Crystal record: SrCaS2O8 (R-3)

SrCaS2O8 was modelled from SrMgS2O8 (R-3) by replacing Mg by Ca.

Method
We optimised the atoms and lattice with plane-wave r2SCAN in VASP, keeping the symmetry. We then ran the hybrid HSE06 (VASP) on the result. For comparison we relaxed it with PBEsol (VASP) and the machine-learned potential SevenNet-l3i5.

Computing times, on virtual CPUs of a shared Intel Xeon server
Method | k-points | One run
r2SCAN (VASP) | 6×6×6 | not given
PBEsol (VASP) | 6×6×6 | not given
r2SCAN+rVV10 (VASP) | 6×6×6 | not given
TASK (GPAW) | 6×6×6 | 22 min on 4 CPUs
HSE06 (VASP) | 3×3×3 | not given
SevenNet-l3i5 | n/a | under 1 s on 1 CPU
One run is the wall time to compute the 12-atom cell from scratch, at fixed geometry with those k-points, plus any analysis of its bands, orbitals and charges, which differs between methods. Semilocal runs correct the energies, forces and stresses of HSE06 (VASP) for a coarse k-mesh, and a single run's time leaves them out.

The formation energy's elemental references include the S8 molecule. The HSE06 k-mesh is coarse, which can put its gap about 0.05 eV off.

Structure
The crystal is trigonal (R-3). Its primitive cell in extended XYZ format, in Å:
12
Lattice="2.4794 4.2944 0 -2.4794 4.2944 0 0 -2.8629 7.2432" pbc="T T T"
O 0 5.726 0.234
O 0 0 7.009
O -1.086 1.313 2.185
O 1.086 4.413 5.058
O -0.8 4.578 2.185
O 0.8 1.148 5.058
O 1.885 2.698 2.185
O -1.885 3.028 5.058
Ca 0 2.863 3.622
S 0 5.726 1.709
S 0 0 5.534
Sr 0 0 0

Ca has 6 O at 2.38 Å.

Properties
Property | r2SCAN | HSE06 | PBEsol | SevenNet-l3i5
Band gap (eV) | 6.97 | 8.13 | 6.08 | n/a
Formation energy (eV/atom) | −2.410 | n/a | −2.305 | −2.177
Volume per atom (Å³) | 12.85 | n/a | 12.75 | 13.44
Bulk modulus (GPa) | 60 | n/a | 57 | 47
Harmonic-mean electron mass (m_e) | 0.485 | 0.476 | 0.487 | n/a
Harmonic-mean hole mass (m_e) | 2.83 | 2.82 | 2.73 | n/a
Shear modulus (GPa) | 29 | n/a | 27 | 21

In r2SCAN the gap is direct; the valence edge is mainly O p.

Stability
At 0 K, PBEsol finds no imaginary vibration at the zone centre.